Computed properties of Zr2FeAl3 (P63/mmc)

The starting structure is a calculated one from the Alexandria database (agm002195763).

The geometry is from PBEsol (our DFT code, 420 eV cutoff) under symmetry constraints. Single-point runs followed with LDA+SOC (VASP). Values from the hybrid HSE06 (our DFT code) follow a separate relaxation.

Computing times, on virtual CPUs of a shared AMD EPYC server
Method | k-points | One run
PBEsol (our DFT code) | 7×7×4 | 67 s on 1 CPU
LDA+SOC (VASP) | 7×7×4 | not given
r2SCAN (our DFT code) | 7×7×4 | 50 s on 1 CPU
HSE06 (our DFT code) | 7×7×4 | 61 s on 12 CPUs
PBEsol+DMFT (w2dynamics) | 8×8×4 | not given
One run is the wall time to compute the 12-atom cell from scratch, at fixed geometry with those k-points, plus any analysis of its bands, orbitals and charges, which differs between methods. DMFT's k-points and times are for primitive cells, which can have fewer atoms, and one run covers its bands and all the iterations of its loop.

HSE06 tends to make a metal's bands too wide and its moments too large, so a GGA is often nearer to measurement. The density of states is a broadened average over interpolated bands, and can be 20% or more from the value at the Fermi level itself. Bulk Zr2FeAl3 was computed with parallel spins. At its relaxed geometry under PBEsol, the lower of two antiparallel starts ends about 25 meV per magnetic atom lower, so the moment, gap and stability given are not the ground state's.

The crystal is hexagonal (P63/mmc). Its primitive cell in POSCAR format:
Zr2FeAl3
1.0
5.2151 0 0
-2.6076 4.5164 0
0 0 8.2473
Al Fe Zr
6 2 4
Direct
0.8354 0.6707 0.25
0.1646 0.3293 0.75
0.1646 0.8354 0.75
0.8354 0.1646 0.25
0.3293 0.1646 0.25
0.6707 0.8354 0.75
0 0 0
0 0 0.5
0.3333 0.6667 0.057
0.6667 0.3333 0.943
0.6667 0.3333 0.557
0.3333 0.6667 0.443

Method | Formation energy (eV/atom) | Spin moment per atom (μB) | Volume per atom (Å³) | Density of states within 0.4 eV of E_F (states/eV per atom)
PBEsol | −0.483 | 0.10 | 16.19 | 0.95
HSE06 | n/a | 0.58 | n/a | 0.53
LDA+SOC | n/a | 0.00 | n/a | 0.98

It has no band gap in PBEsol, and the states at the Fermi level are mainly Zr d and Fe d. It has none in HSE06 either. With 9×9×5 k-points in place of 7×7×4, PBEsol gives a spin moment per atom of 0.06 μB. Dynamical mean-field theory (PBEsol+DMFT in w2dynamics; U = 6.6 eV and J = 0.82 eV on Fe d) describes the paramagnet at 600 K. Such results depend on U and J. The paramagnet is a Fermi liquid. It has a mass enhancement of 1.3 and unscreened d moments of up to 0.8 μB.

At 0 K, r2SCAN in our DFT code finds no imaginary vibration at the zone centre.